Crystal record: CuHg2Bi (Fm-3m)

CuHg2Bi was derived from LiAg2Sb (Fm-3m) by replacing Sb by Bi, then replacing Ag by Hg, then replacing Li by Cu.

Method
Structure relaxed by PBEsol in the program VASP. Relaxed separately: the machine-learned potential MACE-MPA-0, r2SCAN (GPAW) and PBE (GPAW).

Computing times, on virtual CPUs of a shared server
Method | k-points | One run
PBEsol (VASP) | 9×9×9 | not given
PBE (GPAW) | 9×9×9 | 52 s on 2 CPUs
r2SCAN (GPAW) | 9×9×9 | 2.2 min on 2 CPUs
MACE-MPA-0 | n/a | under 1 s on 1 CPU
One run is the wall time to compute the 4-atom cell from scratch, at fixed geometry with those k-points, plus any analysis of its bands, orbitals and charges, which differs between methods.

A machine-learned potential finds that this structure, once disturbed, distorts and gains at least 198 meV per atom. The density of states is a broadened average over interpolated bands, and can be 20% or more from the value at the Fermi level itself. PBEsol: This metal's shear constants change too much with the k-mesh or smearing to give. The Fermi velocity is from interpolated bands, which at times puts it 10 to 20% too low.

Structure
The crystal is cubic (Fm-3m). Its primitive cell in POSCAR format:
CuHg2Bi
1.0
0 3.5307 3.5307
3.5307 0 3.5307
3.5307 3.5307 0
Cu Hg Bi
1 2 1
Direct
0.5 0.5 0.5
0.75 0.75 0.75
0.25 0.25 0.25
0 0 0

Properties
Property | Method and value
Formation energy (eV/atom) | PBEsol gives 0.333, MACE-MPA-0 gives 0.351, PBE gives 0.345
Volume per atom (Å³) | PBEsol gives 22.01, MACE-MPA-0 gives 23.92, r2SCAN gives 23.12, PBE gives 23.68
Density of states at E_F (states/eV per atom) | PBEsol gives 0.44, r2SCAN gives 0.41, PBE gives 0.47
Highest phonon at Γ (cm⁻¹) | PBEsol gives 81, MACE-MPA-0 gives 67, PBE gives 71
Mean Fermi velocity (10⁵ m/s) | PBEsol gives 7.6, r2SCAN gives 8.1, PBE gives 7.4

It has no band gap in PBEsol.

Stability
At 0 K, PBEsol finds it unstable against strain. In PBEsol it is unstable against its elements.